Relaxed structures: SnPbSi6

One point defect at a time was put into SnPbSi6: Pb vacancy; Sn vacancy; Si-on-Sn antisite. The perfect cell has 32 atoms. Its lattice was held, and the atoms relaxed.

A neutral Pb vacancy in SnPbSi6 (R3m), 32-atom cell, spin-polarized, relaxed in PBE (VASP):
{"group": "R3m", "cell": {"a": 16.443, "c": 9.957}, "sites": [["Pb", "9b", 0.0024, 0.5012, 0.0118], ["Si", "9b", 0.0753, 0.1506, 0.4267], ["Si", "9b", 0.081, 0.1619, 0.6816], ["Si", "9b", 0.1524, 0.0762, 0.3158], ["Si", "9b", 0.1602, 0.0801, 0.0597], ["Si", "18c", 0.0122, 0.2554, 0.7506], ["Si", "18c", 0.0897, 0.414, 0.6584], ["Sn", "3a", 0, 0, 0.8718], ["Sn", "9b", 0.1682, 0.3364, 0.0587]]}

A neutral Sn vacancy in SnPbSi6 (R3m), 32-atom cell, relaxed in PBE (VASP):
{"group": "R3m", "cell": {"a": 16.443, "c": 9.957}, "sites": [["Pb", "3a", 0, 0, 0.8787], ["Pb", "9b", 0.0017, 0.5009, 0.0203], ["Si", "9b", 0.0758, 0.1515, 0.4342], ["Si", "9b", 0.0827, 0.1654, 0.6862], ["Si", "9b", 0.1533, 0.0766, 0.3264], ["Si", "9b", 0.163, 0.0815, 0.0731], ["Si", "18c", 0.012, 0.2557, 0.7594], ["Si", "18c", 0.0894, 0.4139, 0.6678], ["Sn", "9b", 0.1679, 0.3359, 0.068]]}

A neutral Si-on-Sn antisite in SnPbSi6 (R3m), 32-atom cell, relaxed in PBE (VASP):
{"group": "R3m", "cell": {"a": 16.443, "c": 9.957}, "sites": [["Pb", "3a", 0, 0, 0.9957], ["Pb", "9b", 0.002, 0.501, 0.0136], ["Si", "3a", 0, 0, 0.7342], ["Si", "9b", 0.0771, 0.1542, 0.4232], ["Si", "9b", 0.0813, 0.1626, 0.6686], ["Si", "9b", 0.1581, 0.079, 0.3289], ["Si", "9b", 0.1754, 0.0877, 0.0849], ["Si", "18c", 0.0092, 0.2517, 0.7544], ["Si", "18c", 0.0874, 0.4112, 0.6638], ["Sn", "9b", 0.0001, 0.5001, 0.7344]]}
